Tetragonal BaCaZn from first principles

The starting structure is a calculated one from the Open Quantum Materials Database.

The geometry is from r2SCAN (our DFT code, 500 eV cutoff) under symmetry constraints. Values from PBEsol (our DFT code), the machine-learned potential SevenNet-0 and the hybrid HSE06 (our DFT code) follow a separate relaxation.

Computing times, on virtual CPUs of a shared AMD EPYC server
Method | k-points | One run
r2SCAN (our DFT code) | 10×10×3 | 48 s on 1 CPU
r2SCAN (VASP) | 10×10×3 | not given
PBEsol (our DFT code) | 10×10×3 | 33 s on 1 CPU
r2SCAN+D3(BJ) (our DFT code) | 10×10×3 | 36 s on 1 CPU
HSE06 (our DFT code) | 10×10×3 | 56 s on 8 CPUs
SevenNet-0 | n/a | under 1 s on 1 CPU
One run is the wall time to compute the 6-atom cell from scratch, at fixed geometry with those k-points, plus any analysis of its bands, orbitals and charges, which differs between methods.

HSE06 tends to make a metal's bands too wide and its moments too large, so a GGA is often nearer to measurement. The density of states is a broadened average over interpolated bands, and can be 20% or more from the value at the Fermi level itself. The k-mesh alone can make changes of about 3% in the density of states, so its trend here is hardly resolved.

Property | r2SCAN | PBEsol | SevenNet-0 | HSE06
Formation energy (eV/atom) | −0.124 | −0.109 | −0.163 | −0.106
Bulk modulus (GPa) | n/a | 20 | 18 | 18
Density of states within 0.4 eV of E_F (states/eV per atom) | 0.85 | 0.91 | n/a | 0.74
Shear modulus (GPa) | n/a | 14 | 8 | 12

At 0 K, PBEsol finds no imaginary vibration at the zone centre.

{"space_group": "P4/mmm (No. 123)", "abc_angstrom": [3.928, 3.928, 14.272], "angles": [90, 90, 90], "sites": [["Ca", "2h", 0.5, 0.5, 0.1209], ["Zn", "1a", 0, 0, 0], ["Zn", "1d", 0.5, 0.5, 0.5], ["Ba", "2g", 0, 0, 0.3613]]}